Relaxed structures: Hf2Zr2NbS10

One point defect at a time was put into Hf2Zr2NbS10: S vacancy (site 1 of 10); Hf vacancy (site 1 of 2). The perfect cell has 45 atoms. Its lattice was held, and the atoms relaxed.

A neutral S vacancy (site 1 of 10) in Hf2Zr2NbS10 (P3m1), 45-atom cell, relaxed in r2SCAN+D3(BJ):
{"group": "P31m", "cell": {"a": 6.233, "c": 29.288}, "sites": [["Hf", "3c", 0, 0.3333, 0.8021], ["Hf", "3c", 0, 0.3335, 0.3991], ["Nb", "3c", 0, 0.3222, 0.0004], ["S", "1a", 0, 0, 0.3496], ["S", "1a", 0, 0, 0.5501], ["S", "1a", 0, 0, 0.7526], ["S", "1a", 0, 0, 0.9503], ["S", "2b", "1/3", "2/3", 0.1455], ["S", "2b", "1/3", "2/3", 0.3493], ["S", "2b", "1/3", "2/3", 0.5501], ["S", "2b", "1/3", "2/3", 0.7526], ["S", "2b", "1/3", "2/3", 0.9526], ["S", "3c", 0, 0.6659, 0.0493], ["S", "3c", 0, 0.6666, 0.8516], ["S", "3c", 0, "2/3", 0.6509], ["S", "3c", 0, 0.6667, 0.4485], ["S", "3c", 0, 0.6966, 0.2473], ["Zr", "3c", 0, "1/3", 0.6006], ["Zr", "3c", 0, 0.3814, 0.2003]]}

A neutral S vacancy (site 1 of 10) in Hf2Zr2NbS10 (P3m1), 45-atom cell, relaxed in rVV10:
{"group": "P31m", "cell": {"a": 6.297, "c": 29.303}, "sites": [["Hf", "3c", 0, 0.3333, 0.8019], ["Hf", "3c", 0, 0.3336, 0.3993], ["Nb", "3c", 0, 0.3338, 0.0002], ["S", "1a", 0, 0, 0.3491], ["S", "1a", 0, 0, 0.5496], ["S", "1a", 0, 0, 0.7518], ["S", "1a", 0, 0, 0.9508], ["S", "2b", "1/3", "2/3", 0.145], ["S", "2b", "1/3", "2/3", 0.3488], ["S", "2b", "1/3", "2/3", 0.5496], ["S", "2b", "1/3", "2/3", 0.7518], ["S", "2b", "1/3", "2/3", 0.9509], ["S", "3c", 0, 0.6667, 0.8521], ["S", "3c", 0, 0.6667, 0.6514], ["S", "3c", 0, 0.6667, 0.4493], ["S", "3c", 0, 0.6678, 0.0499], ["S", "3c", 0, 0.6962, 0.2481], ["Zr", "3c", 0, 0.3333, 0.6006], ["Zr", "3c", 0, 0.3814, 0.2004]]}

A neutral Hf vacancy (site 1 of 2) in Hf2Zr2NbS10 (P3m1), 45-atom cell, relaxed in r2SCAN+D3(BJ):
44
Lattice="0 6.2328 0 -5.3978 -3.1164 0 0 0 29.2877" pbc="T T T"
Nb -3.652 0.25 -0.003
Nb -1.615 2.955 -0.003
S -1.741 -0.999 1.304
S -5.273 -0.973 1.462
S -3.484 2.162 1.462
S -3.373 -1.941 4.303
S -5.172 1.178 4.304
S -1.571 1.175 4.304
Zr -5.168 -2.978 5.783
Zr -3.372 0.137 5.774
Zr -1.573 3.253 5.774
S -1.565 -0.897 7.243
S -5.174 -0.896 7.256
S -3.368 2.21 7.256
S -3.156 -1.816 9.963
S -1.275 1.076 10.793
S -5.109 1.483 10.793
Hf -3.49 -0.194 11.697
Hf -1.918 3.316 11.697
S -0.299 1.639 12.6
S -4.133 2.047 12.6
S -2.251 -1.293 13.431
S -2.027 0.92 16.142
S -0.222 4.027 16.142
S -3.831 -2.205 16.155
Zr -3.824 -0.124 17.623
Zr -0.227 -0.125 17.616
Zr -2.024 2.992 17.623
S -2.022 -1.161 19.093
S -3.824 1.954 19.094
S -0.225 1.954 19.094
S -3.693 -2.126 22.056
S -1.895 0.99 22.056
S -0.095 4.106 22.056
Hf -3.691 -0.047 23.504
Hf -0.094 -0.048 23.504
Hf -1.892 3.069 23.504
S -1.892 -1.086 24.954
S -3.691 2.032 24.953
S -0.091 2.03 24.953
S -1.782 1.045 27.82
S -5.39 1.06 27.82
S -3.527 -2.03 27.978
Nb -5.336 -3.074 29.283

A neutral Hf vacancy (site 1 of 2) in Hf2Zr2NbS10 (P3m1), 45-atom cell, relaxed in rVV10:
44
Lattice="0 6.2972 0 -5.4535 -3.1486 0 0 0 29.3029" pbc="T T T"
Nb -5.391 -3.106 -0.003
Nb -3.695 0.246 0.001
Nb -1.64 2.983 0.001
S -1.762 -1.011 1.328
S -5.335 -0.986 1.488
S -3.527 2.18 1.488
S -3.43 -1.974 4.308
S -5.247 1.177 4.309
S -1.609 1.174 4.309
Zr -5.244 -3.021 5.808
Zr -3.43 0.126 5.795
Zr -1.611 3.274 5.795
S -5.25 -0.918 7.296
S -1.604 -0.92 7.281
S -3.425 2.219 7.296
S -3.205 -1.844 9.953
S -1.295 1.083 10.781
S -5.168 1.495 10.781
Hf -3.533 -0.199 11.705
Hf -1.944 3.346 11.705
S -0.308 1.653 12.628
S -4.181 2.065 12.628
S -2.268 -1.303 13.457
S -3.851 -2.217 16.136
S -2.029 0.941 16.12
S -0.205 4.079 16.12
Zr -3.844 -0.113 17.621
Zr -0.211 -0.115 17.609
Zr -2.026 3.034 17.621
S -2.023 -1.162 19.106
S -3.845 1.985 19.107
S -0.208 1.984 19.107
S -3.716 -2.139 22.036
S -1.899 1.009 22.036
S -0.081 4.158 22.036
Hf -3.714 -0.039 23.505
Hf -0.079 -0.039 23.505
Hf -1.896 3.11 23.505
S -1.897 -1.089 24.976
S -3.714 2.062 24.975
S -0.077 2.06 24.975
S -5.453 1.067 27.817
S -1.808 1.051 27.817
S -3.575 -2.058 27.971
